Ca3EuNi4Ge3 (Cmcm)

The starting structure is that of Ca4Ni4Ge3 (Cmcm), with the Ca on one of its sites replaced by Eu.

Method
VASP relaxed the atoms and the lattice in PBE+U, with PBE PAW potentials (Ca_pv, Ni_pv, Ge_d, Eu), a 520 eV cutoff, Gaussian smearing of 0.1 eV, U = 6 eV on Eu f and 7×7×2 k-points along the computed cell's own vectors. The spins are collinear and spin–orbit coupling is left out, so no moment has an orbital part. An atom's moment is the part within a sphere round it, so the atoms' moments needn't add up to the cell's. In a test, a search of spin orders like the one below ended with antiparallel spins for three in four known antiferromagnets, and with parallel ones for seven in eight ferromagnets.

Computing times, on virtual CPUs of a shared Intel Xeon server
Method | k-points | Work | Runs | Total CPU time
PBE+U (VASP) | 7×7×2 | 1 cell of 22 atoms, relaxed | 4 | 110 h
A total includes any relaxation, mostly from another method's geometry, and further runs for band edges, spin states, other properties or references, whose cells and meshes can differ.

The PBE+U formation energy is against the pure elements, each relaxed by the same method, and has no fitted corrections. In a test on known compounds, such values lay typically 0.05 eV per atom from measured enthalpies, and over 0.18 in one case of ten. It doesn't show whether the crystal is stable against other compounds.

Structure
The crystal is orthorhombic, Cmcm (No. 63), with a = 4.191 Å, b = 10.575 Å, c = 19.869 Å. These and the sites are of the conventional cell, and the computed one has 22 atoms.

Element | Site | Position | Spin moment in PBE+U (μB)
Ca | 8f | 0, 0.5631, 0.1491 | 0.00
Ca | 4a | 0, 0, 0 | 0.00
Ni | 8f | 0, 0.7322, 0.0344 | 0.01
Ni | 8f | 0, 0.1457, 0.6420 | −0.03
Ge | 4c | 0, 0.0232, 3/4 | −0.02
Ge | 8f | 0, 0.2921, 0.0854 | 0.00
Eu | 4c | 0, 0.2736, 1/4 | 6.71

Results
Property | Method and value
Net spin moment of the 22-atom cell | PBE+U gives 14.09 μB
Formation energy | PBE+U gives −0.497 eV/atom
Volume | PBE+U gives 20.01 Å³ per atom

In PBE+U the state given has parallel spins, and no gap or one of under 0.1 eV. Its spins started with sizes of 1.5 μB on Ni and 7 μB on Eu. The crystal was first relaxed from a start with the spin of Eu opposed to those of the 3d metals, and two other patterns of signs were then tried at that geometry. The first state is the one given. The nearest other had antiparallel spins that cancel, and lay within 1 meV per atom of Eu of it, above or below. So small a difference leaves the true order open. The relaxation kept the symmetry of the atoms and their starting spins. Any distortions of under 0.02 Å were then averaged out.